Tetragonal Cs3MoO8 from first principles

This crystal was derived from K3CrO8 (I-42m) by replacing K by Cs, then replacing Cr by Mo.

r2SCAN: meta-GGA DFT (VASP), gave the structure
HSE06: hybrid DFT (VASP), at the r2SCAN geometry
PBEsol: plane-wave DFT (VASP), relaxed for itself

Computing times, on virtual CPUs of a shared AMD EPYC server
Method | k-points | One run
r2SCAN (VASP) | 7×7×7 | 2.7 min on 16 CPUs
PBEsol (VASP) | 7×7×7 | 4.5 min on 6 CPUs
HSE06 (VASP) | 6×6×6 | 64 min on 16 CPUs
One run is the wall time to compute the 12-atom cell from scratch, at fixed geometry with those k-points, plus any analysis of its bands, orbitals and charges, which differs between methods. HSE06 (VASP) takes its exact exchange from every second k-point along each axis.

Optical values are for the mean permittivity over polarisations, from direct transitions, broadened by 0.1 eV or more, and lack excitons, local fields and phonons. They have a k-mesh of their own (10×10×10), which can leave them a few per cent off. For HSE06 they come from the transitions of r2SCAN, all moved by the difference between the direct gaps, which can jump by a few tenths of an eV where that gap changes its k-point or its bands. The onset of absorption is not the band gap. In tests on known crystals, it was typically 23% too low in PBEsol and 8% too low in r2SCAN, but 9% too high with the hybrid HSE06. Where d or f shells are partly filled, semilocal DFT can put their empty levels several eV too low, or make an insulator a metal, and the spectrum is then far off. Bulk Cs3MoO8 was computed with parallel spins. At its relaxed geometry under PBEsol, one antiparallel start ends within 15 meV per magnetic atom, so the true order is left open.

The crystal is tetragonal (I-42m). Its primitive cell in fractional coordinates:
a, b, c = 6.685, 6.685, 6.685 Å; α, β, γ = 112.56°, 112.56°, 103.46°
O 0.4516 0.4516 0.255
O 0.5484 0.8034 0
O 0.1966 0.1966 0.745
O 0.8034 0.5484 0
O 0.676 0.676 0.3937
O 0.324 0.7178 0
O 0.2822 0.2822 0.6063
O 0.7178 0.324 0
Cs 0 0 0
Cs 0.75 0.25 0.5
Cs 0.25 0.75 0.5
Mo 0.5 0.5 0

Property | Method and value
Band gap (eV) | r2SCAN gives 1.96, HSE06 gives 3.40, PBEsol gives 0.97
Formation energy (eV/atom) | r2SCAN gives −1.331, PBEsol gives −1.267
Spin moment per atom (μB) | r2SCAN gives 0.08, HSE06 gives 0.08, PBEsol gives 0.08
Volume per atom (Å³) | r2SCAN gives 19.01, PBEsol gives 18.47
Onset of strong absorption (10 per μm), in eV | r2SCAN gives 4.46, HSE06 gives 5.82, PBEsol gives 4.11

In r2SCAN the valence edge is mainly Mo d and O p; the conduction edge is mainly Mo d. PBEsol+DMFT in the program w2dynamics has no result, as its self-consistent loop didn't settle.

At 0 K, the machine-learned potential PET-OMat-S finds no imaginary vibration at the zone centre.